Crystal record: AgSbCl4 (P3m1)

This crystal was built from AgSbI4 (P3m1; itself made from CrI2 by substitution) by replacing I by Cl.

Method
The geometry is from PBE+D3(BJ) (our DFT code, 420 eV cutoff) under symmetry constraints.

Computing times, on virtual CPUs of a shared Intel Xeon (Granite Rapids) server
Method | k-points | One run
PBE+D3(BJ) (our DFT code) | 7×7×2 | 32 s on 1 CPU
One run is the wall time to compute the 6-atom cell from scratch, at fixed geometry with those k-points, plus any analysis of its bands, orbitals and charges, which differs between methods.

The cell's proportions changed by 51% as it relaxed. A machine-learned potential finds that this structure, once disturbed, distorts and gains at least 108 meV per atom.

Structure
{"space_group": "P3m1 (No. 156)", "abc_angstrom": [4.603, 4.603, 8.735], "angles": [90, 90, 120], "sites": [["Ag", "1b", 0.3333, 0.6667, 0.0555], ["Sb", "1c", 0.6667, 0.3333, 0.5871], ["Cl", "1a", 0, 0, 0.0294], ["Cl", "1a", 0, 0, 0.5134], ["Cl", "1c", 0.6667, 0.3333, 0.3114], ["Cl", "1b", 0.3333, 0.6667, 0.7252]]}

Ag has 7 Cl at 2.67 to 3.47 Å; Sb has 7 Cl at 2.41 to 2.92 Å.

Stability
At 0 K, PBE+D3(BJ) finds it unstable against strain.

Properties
Property | PBE+D3(BJ)
Band gap (eV) | 1.32
Formation energy (eV/atom) | −0.647
Volume per atom (Å³) | 26.71
Harmonic-mean hole mass (m_e) | 1.23
Highest TO phonon at Γ (cm⁻¹) | 318

In PBE+D3(BJ) the gap is nearly direct; the valence edge is mainly Ag d and Cl p; the conduction edge is mainly Sb p and Cl p. Local-orbital LDA in the program CP2K disagrees on the volume per atom, giving 23.97 Å³.